Relaxed structures: Al8P3As5

One point defect at a time was put into Al8P3As5: As vacancy (site 2 of 5); Al-on-As antisite (site 3 of 5). The perfect cell has 32 atoms. Its lattice was held, and the atoms relaxed.

Al8P3As5 (Pm), relaxed in r2SCAN (VASP):
{"group": "Pm", "cell": {"a": 6.856, "b": 3.959, "c": 13.131, "beta": 100.03}, "sites": [["Al", "1a", 0.0014, 0, 0.0047], ["Al", "1a", 0.2581, 0, 0.7549], ["Al", "1a", 0.4993, 0, 0.4985], ["Al", "1a", 0.7476, 0, 0.2437], ["Al", "1b", 0.2485, 0.5, 0.244], ["Al", "1b", 0.5005, 0.5, 0.0004], ["Al", "1b", 0.7446, 0.5, 0.7538], ["Al", "1b", 0.9999, 0.5, 0.4999], ["As", "1a", 0.1893, 0, 0.5649], ["As", "1a", 0.4365, 0, 0.3092], ["As", "1a", 0.9389, 0, 0.8157], ["As", "1b", 0.6868, 0.5, 0.564], ["As", "1b", 0.9366, 0.5, 0.3096], ["P", "1a", 0.6856, 0, 0.0601], ["P", "1b", 0.1882, 0.5, 0.0608], ["P", "1b", 0.4382, 0.5, 0.8158]]}

A neutral As vacancy (site 2 of 5) in Al8P3As5 (Pm), 32-atom cell, spin-polarized, relaxed in r2SCAN (VASP):
31
Lattice="-1.1945 3.9594 -6.7514 -1.1945 -3.9594 -6.7514 -11.937 0 6.7519" pbc="T T T"
As -6.01 0.03 -10.51
P -2.358 -0.001 -8.882
Al -4.7 -0.001 -8.449
As -5.339 -1.98 -7.169
As -11.923 0.061 -7.232
As -5.345 1.98 -7.167
Al -1.225 -3.941 -6.763
Al -1.225 -0.019 -6.763
Al -7.771 1.98 -6.742
P -1.776 -1.98 -5.481
As -8.395 -0.011 -5.458
P -1.757 1.98 -5.485
Al -4.116 -1.98 -5.054
Al -10.812 0.001 -5.045
Al -4.147 1.98 -5.025
P -11.333 -1.98 -3.812
As -4.816 -0.03 -3.759
P -11.381 1.98 -3.808
Al -13.698 -1.98 -3.372
Al -7.263 -3.834 -3.275
Al -7.263 -0.125 -3.275
P -1.163 0.001 -2.13
As -7.798 1.98 -2.108
Al -9.903 -1.98 -1.863
Al -3.506 0.001 -1.698
Al -10.213 1.98 -1.721
As -10.728 -0.061 -0.481
Al -6.573 1.98 -0.002
As -7.2 0.011 1.293
Al -9.618 -0.001 1.707
Al -12.531 -1.98 3.372

A neutral As vacancy (site 2 of 5) in Al8P3As5 (Pm), 32-atom cell, spin-polarized, relaxed in PBEsol (VASP):
31
Lattice="-1.1952 3.9612 -6.7535 -1.1952 -3.9612 -6.7535 -11.9416 0 6.7535" pbc="T T T"
As -6.042 0.033 -10.507
P -2.357 -0.004 -8.892
Al -4.701 -0.011 -8.462
As -11.924 0.088 -7.266
As -5.344 -1.981 -7.167
As -5.312 1.981 -7.167
Al -1.224 -3.937 -6.772
Al -1.224 -0.024 -6.772
Al -7.702 1.981 -6.646
P -1.782 -1.981 -5.486
P -1.742 1.981 -5.49
As -8.407 -0.022 -5.444
Al -10.837 0.008 -5.065
Al -4.121 -1.981 -5.046
Al -4.136 1.981 -5.004
P -11.329 -1.981 -3.834
As -4.847 -0.033 -3.753
P -11.393 1.981 -3.815
Al -13.691 -1.981 -3.377
Al -0.599 -1.981 -3.386
Al -7.302 -3.794 -3.225
Al -7.302 -0.167 -3.225
P -1.162 0.004 -2.138
As -7.814 1.981 -2.124
Al -9.84 -1.981 -1.924
Al -3.506 0.011 -1.709
Al -10.229 1.981 -1.721
As -10.729 -0.088 -0.513
Al -6.585 1.981 -0.019
As -7.212 0.022 1.309
Al -9.641 -0.008 1.688

A neutral Al-on-As antisite (site 3 of 5) in Al8P3As5 (Pm), 32-atom cell, spin-polarized, relaxed in r2SCAN (VASP):
32
Lattice="-1.1945 3.9594 -6.7514 -1.1945 -3.9594 -6.7514 -11.937 0 6.7519" pbc="T T T"
As -5.92 0 -10.558
P -2.363 0 -8.868
Al -4.699 0 -8.452
As -5.334 -1.979 -7.175
As -5.334 1.979 -7.175
Al -12.063 0 -7.142
Al -1.275 0 -6.734
P -1.807 -1.955 -5.453
As -8.355 0 -5.472
P -1.807 1.955 -5.453
Al -4.117 -1.968 -5.062
Al -4.117 1.968 -5.062
Al -10.728 0 -4.924
P -11.404 -1.997 -3.804
As -4.727 0 -3.799
P -11.404 1.997 -3.804
Al -0.629 -1.974 -3.359
Al -7.092 0 -3.401
Al -0.629 1.974 -3.359
As -7.727 -1.966 -2.141
P -1.2 0 -2.117
As -7.727 1.966 -2.141
Al -10.126 -1.939 -1.797
Al -10.126 1.939 -1.797
Al -3.515 0 -1.703
As -10.792 0 -0.421
Al -6.554 -1.976 -0.004
Al -6.554 1.976 -0.004
Al -0.176 0 0.06
As -7.189 0 1.272
Al -9.594 0 1.725
Al -5.931 0 3.356

A neutral Al-on-As antisite (site 3 of 5) in Al8P3As5 (Pm), 32-atom cell, spin-polarized, relaxed in PBEsol (VASP):
32
Lattice="-1.1952 3.9612 -6.7535 -1.1952 -3.9612 -6.7535 -11.9416 0 6.7535" pbc="T T T"
As -5.919 0 -10.564
Al -8.321 0 -10.15
P -2.36 0 -8.875
Al -4.697 0 -8.457
As -5.335 -1.98 -7.179
As -5.335 1.98 -7.179
Al -12.071 0 -7.131
Al -1.279 0 -6.738
P -1.803 -1.957 -5.459
As -8.357 0 -5.47
P -1.803 1.957 -5.459
Al -4.114 -1.968 -5.067
Al -4.114 1.968 -5.067
Al -10.731 0 -4.924
P -11.412 -1.998 -3.804
As -4.725 0 -3.801
P -11.412 1.998 -3.804
Al -0.631 -1.975 -3.362
Al -7.094 0 -3.399
Al -0.631 1.975 -3.362
As -7.733 -1.968 -2.139
P -1.2 0 -2.124
As -7.733 1.968 -2.139
Al -10.136 -1.945 -1.794
Al -10.136 1.945 -1.794
Al -3.514 0 -1.706
As -10.799 0 -0.421
Al -6.556 -1.977 -0.002
Al -6.556 1.977 -0.002
Al -0.183 0 0.052
As -7.195 0 1.275
Al -9.602 0 1.729
